Monoclinic K2NaV6O13 from first principles

The starting structure is that of Na3Ti6O13 (C2/m), with Ti replaced by V, and the Na on one of its sites replaced by K.

Method
VASP relaxed the atoms and the lattice in PBE+U, with PBE PAW potentials (O, Na_pv, K_sv, V_pv), a 520 eV cutoff, Gaussian smearing of 0.05 eV, U = 3.25 eV on V d and 6×6×3 k-points along the computed cell's own vectors. r2SCAN was run once at that geometry, with no U, from the same starting spins. The spins are collinear and spin–orbit coupling is left out, so no moment has an orbital part. An atom's moment is the part within a sphere round it, so the atoms' moments needn't add up to the cell's. In a test, such moments on V to Ni lay typically 0.2 to 0.4 μB from measured ordered moments. In a test, a search of spin orders like the one below ended with antiparallel spins for three in four known antiferromagnets, and with parallel ones for seven in eight ferromagnets.

Computing times, on virtual CPUs of a shared server
Method | k-points | Work | Runs | Total CPU time
PBE+U (VASP) | 6×6×3 | 1 cell of 22 atoms, relaxed | 12 | 17 h
r2SCAN (VASP) | 6×6×3 | 1 cell of 22 atoms, fixed geometry | 1 | 2.3 h
A total includes any relaxation, mostly from another method's geometry, and further runs for band edges, spin states, other properties or references, whose cells and meshes can differ.

A machine-learned potential finds that the relaxed structure, once disturbed, distorts and gains about 18 meV per atom or more. In a metal, r2SCAN tends to overstate moments. The PBE+U formation energy is against the pure elements, each relaxed by the same method but with no U on V. It includes the fitted corrections of Wang et al. (2021) that the Materials Project uses: −0.687 eV for each O and −1.700 eV for each V. In a test on known compounds, such values lay typically 0.05 eV per atom from measured enthalpies, and over 0.18 in one case of ten. It doesn't show whether the crystal is stable against other compounds.

Results
Property | Method and value
Net spin moment of the 22-atom cell | PBE+U gives 0.00 μB, r2SCAN gives 0.00 μB
Formation energy | PBE+U gives −2.392 eV/atom
Volume | PBE+U gives 12.15 Å³ per atom

In PBE+U the state given has antiparallel spins that cancel, and no gap or one of under 0.1 eV. Its spins started with sizes of 3 μB on V. The crystal was first relaxed from a start with parallel spins, and two other patterns of signs were then tried at that geometry. The lower lay 29 meV per atom of V below the first state, so it was relaxed in its turn and is the one given. The first had parallel spins, with a net moment of 7.00 μB for this cell. An order that wasn't tried may lie lower. The relaxation kept the symmetry of the atoms and their starting spins. Any distortions of under 0.02 Å were then averaged out.

Structure
The crystal is monoclinic (C2/m). Its 22-atom cell in extended XYZ format, in Å:
22
Lattice="0 -3.8625 0 -7.5237 1.9312 -0.1891 1.5769 0 -9.1571" pbc="T T T"
O -3.216 0 -2.38
O -2.73 -1.931 -6.966
O -0.578 0 -2.865
O -5.369 -1.931 -6.481
O -3.567 0 -5.325
O -2.379 -1.931 -4.021
O -0.924 0 -5.675
O -5.022 -1.931 -3.671
O -4.078 0 -8.179
O -1.868 -1.931 -1.167
O -1.181 0 -8.462
O -4.766 -1.931 -0.884
O 0 0 0
Na 0.788 -1.931 -4.579
K -6.421 0 -1.878
K 0.474 -1.931 -7.468
V -1.621 0 -1.02
V -4.325 -1.931 -8.326
V -1.887 0 -4.045
V -4.06 -1.931 -5.302
V -2.256 0 -7.118
V -3.691 -1.931 -2.228

Spin moments in μB, in the same order of atoms:
PBE+U: 0.00 0.00 0.05 −0.05 0.00 0.00 −0.01 0.01 0.10 −0.10 −0.10 0.10 0.00 0.00 0.00 0.00 1.46 −1.46 −0.99 0.99 1.08 −1.08
r2SCAN: 0.00 0.00 0.07 −0.07 0.00 0.00 −0.01 0.01 0.08 −0.08 −0.12 0.12 0.00 0.00 0.00 0.00 1.34 −1.34 −0.95 0.95 1.08 −1.07